Crystal record: Zr4GaO2S (P-6m2)

This crystal was modelled from Zr4GaN2S (P-6m2) by replacing N by O.

The geometry is from r2SCAN (our DFT code, 500 eV cutoff) under symmetry constraints. Values from the hybrid HSE06 (our DFT code), PBEsol (our DFT code) and the machine-learned potential SevenNet-0 follow a separate relaxation.

Computing times, on virtual CPUs of a shared AMD EPYC server
Method | k-points | One run
r2SCAN (our DFT code) | 12×12×3 | 38 s on 1 CPU
PBEsol (our DFT code) | 12×12×3 | 19 s on 1 CPU
revTPSS (VASP) | 12×12×3 | not given
HSE06 (our DFT code) | 10×10×3 | 43 s on 4 CPUs
SevenNet-0 | n/a | under 1 s on 1 CPU
One run is the wall time to compute the 8-atom cell from scratch, at fixed geometry with those k-points, plus any analysis of its bands, orbitals and charges, which differs between methods.

The formation energy's elemental references include the S8 molecule. HSE06 tends to make a metal's bands too wide and its moments too large, so a GGA is often nearer to measurement. The density of states is a broadened average over interpolated bands, and can be 20% or more from the value at the Fermi level itself.

Hexagonal, P-6m2 (No. 187), with a = 3.189 Å, c = 13.870 Å
O 2h (1/3, 2/3, 0.2638)
S 1b (0, 0, 1/2)
Ga 1e (2/3, 1/3, 0)
Zr 2i (2/3, 1/3, 0.3686), 2g (0, 0, 0.1597)

Property | r2SCAN | HSE06 | PBEsol | SevenNet-0
Formation energy (eV/atom) | −1.812 | −1.730 | −1.787 | −1.559
Volume per atom (Å³) | 15.27 | 15.07 | 14.87 | 15.95
Bulk modulus (GPa) | n/a | n/a | 167 | 142
Density of states at E_F (states/eV per atom) | 0.50 | 0.33 | 0.59 | n/a
Shear modulus (GPa) | n/a | n/a | 81 | 28
Debye temperature from elasticity (K) | n/a | n/a | 460 | 280
Highest phonon at Γ (cm⁻¹) | n/a | n/a | 428 | 397

It has no band gap in r2SCAN, and the states at the Fermi level are mainly Zr d. It has none in HSE06 either.

At 0 K, PBEsol in the program VASP finds no imaginary vibration at the zone centre, though SevenNet-0 finds it unstable, with imaginary vibration in a supercell of 32 atoms (down to 43i cm⁻¹).